Relaxed structures: AlAs

In AlAs, every As atom was replaced by N, P or Sb. Each began in the structure of AlAs, and the atoms and the lattice relaxed within its symmetry.

AlAs (Fm-3m), relaxed in optB88-vdW (CP2K):
{"group": "Fm-3m", "cell": {"a": 5.337}, "sites": [["Al", "4b", 0, 0, 0.5], ["As", "4a", 0, 0, 0]]}

AlN (Fm-3m), relaxed in PBE (GPAW):
{"group": "Fm-3m", "cell": {"a": 4.078}, "sites": [["Al", "4b", 0, 0, 0.5], ["N", "4a", 0, 0, 0]]}

AlN (Fm-3m), relaxed in optB88-vdW (CP2K):
{"group": "Fm-3m", "cell": {"a": 4.064}, "sites": [["Al", "4b", 0, 0, 0.5], ["N", "4a", 0, 0, 0]]}

AlP (Fm-3m), relaxed in PBE (GPAW):
{"group": "Fm-3m", "cell": {"a": 5.076}, "sites": [["Al", "4b", 0, 0, 0.5], ["P", "4a", 0, 0, 0]]}

AlP (Fm-3m), relaxed in LDA (VASP):
{"group": "Fm-3m", "cell": {"a": 5.014}, "sites": [["Al", "4b", 0, 0, 0.5], ["P", "4a", 0, 0, 0]]}

AlP (Fm-3m), relaxed in optB88-vdW (CP2K):
{"group": "Fm-3m", "cell": {"a": 5.094}, "sites": [["Al", "4b", 0, 0, 0.5], ["P", "4a", 0, 0, 0]]}

AlSb (Fm-3m), unstable to distortion according to a learned potential, relaxed in PBE (GPAW):
{"group": "Fm-3m", "cell": {"a": 5.757}, "sites": [["Al", "4b", 0, 0, 0.5], ["Sb", "4a", 0, 0, 0]]}

AlSb (Fm-3m), unstable to distortion according to a learned potential, relaxed in LDA (VASP):
{"group": "Fm-3m", "cell": {"a": 5.672}, "sites": [["Al", "4b", 0, 0, 0.5], ["Sb", "4a", 0, 0, 0]]}

AlSb (Fm-3m), unstable to distortion according to a learned potential, relaxed in optB88-vdW (CP2K):
{"group": "Fm-3m", "cell": {"a": 5.832}, "sites": [["Al", "4b", 0, 0, 0.5], ["Sb", "4a", 0, 0, 0]]}

AlP (Fm-3m), held on the lattice of AlAs, relaxed in PBE (GPAW):
{"group": "Fm-3m", "cell": {"a": 5.306}, "sites": [["Al", "4b", 0, 0, 0.5], ["P", "4a", 0, 0, 0]]}

AlP (Fm-3m), held on the lattice of AlAs, relaxed in LDA (VASP):
{"group": "Fm-3m", "cell": {"a": 5.223}, "sites": [["Al", "4b", 0, 0, 0.5], ["P", "4a", 0, 0, 0]]}

AlP (Fm-3m), held on the lattice of AlAs, relaxed in r2SCAN (VASP):
{"group": "Fm-3m", "cell": {"a": 5.26}, "sites": [["Al", "4b", 0, 0, 0.5], ["P", "4a", 0, 0, 0]]}

AlP (Fm-3m), held on the lattice of AlAs, relaxed in optB88-vdW (CP2K):
{"group": "Fm-3m", "cell": {"a": 5.337}, "sites": [["Al", "4b", 0, 0, 0.5], ["P", "4a", 0, 0, 0]]}
